Relaxed structures: MoSeTe

Sheets with different numbers of (001) layers were taken from layered MoSeTe, stacked as in the bulk. Indices refer to the conventional cell of the ordered crystal (P21/m). Each sheet stands free in vacuum, and its atoms and in-plane lattice relaxed.

A sheet of MoSeTe (P21/m), 2 layers, relaxed in PBE+D3(BJ) (VASP):
12
Lattice="3.3069 0 0 0 6.1411 0 0 0 23.5208" pbc="T T F"
Se 2.48 0.454 6.432
Te 0.827 3.476 6.743
Mo 0.827 1.088 8.2
Mo 2.48 5.024 8.423
Te 2.48 2.628 9.843
Se 0.827 5.68 10.194
Te 0.827 3.43 13.005
Se 2.48 0.376 13.696
Mo 2.48 2.693 15.005
Mo 0.827 5.117 15.119
Se 0.827 1.289 16.419
Te 2.48 4.377 17.135
